Crystal record: SnGe7Se5S3 (Pm)

SnGe7Se5S3 was modelled from SnGe7Se5Te3 (Pm; itself made from GeSe by substitution) by replacing Te by S.

Structure relaxed by rev-vdW-DF2 in the program VASP. Also run on that structure: the hybrid HSE06@PBE (GPAW) and rSCAN (GPAW).

Computing times, on virtual CPUs of a shared server
Method | k-points | One run
rev-vdW-DF2 (VASP) | 3×6×2 | not given
rSCAN (GPAW) | 3×6×2 | 4 min on 8 CPUs
HSE06@PBE (GPAW) | 2×3×1 | 82 s on 2 CPUs
One run is the wall time to compute the 16-atom cell from scratch, at fixed geometry with those k-points, plus any analysis of its bands, orbitals and charges, which differs between methods.

The HSE06@PBE k-mesh misses a band edge, which was reached by a step of 0.22 eV along the rev-vdW-DF2 bands. The formation energy's elemental references include the S8 molecule. In rev-vdW-DF2, the valence edge lies off the points of symmetry and was only roughly located, which at times puts the hole mass 10% or more off.

The crystal is monoclinic, Pm (No. 6), with a = 8.709 Å, b = 3.858 Å, c = 11.744 Å, β = 111.5°. Its sites are Ge 1a (0.012, 0, 0.1264), 1b (0.005, 1/2, 0.8788), 1b (0.883, 1/2, 0.3797), 1a (0.129, 0, 0.6306), 1b (0.489, 1/2, 0.8698), 1b (0.383, 1/2, 0.3701), 1a (0.620, 0, 0.6188); Se 1b (0.823, 1/2, 0.1470), 1a (0.675, 0, 0.3598), 1a (0.679, 0, 0.8525), 1b (0.832, 1/2, 0.6465), 1a (0.178, 0, 0.3598); Sn 1a (0.488, 0, 0.1061); S 1a (0.174, 0, 0.8519), 1b (0.323, 1/2, 0.6537), 1b (0.305, 1/2, 0.1484). Sn has 2 S at 2.66 and 1 Se at 2.82 Å.

Property | Method and value
Band gap (eV) | rev-vdW-DF2 gives 0.78, HSE06@PBE gives 1.25, rSCAN gives 0.94
Formation energy (eV/atom) | rev-vdW-DF2 gives −0.327
Volume per atom (Å³) | rev-vdW-DF2 gives 22.94
Harmonic-mean electron mass (m_e) | rev-vdW-DF2 gives 0.249
Harmonic-mean hole mass (m_e) | rev-vdW-DF2 gives 0.38

In rev-vdW-DF2 the gap is indirect; the conduction edge is mainly Ge p.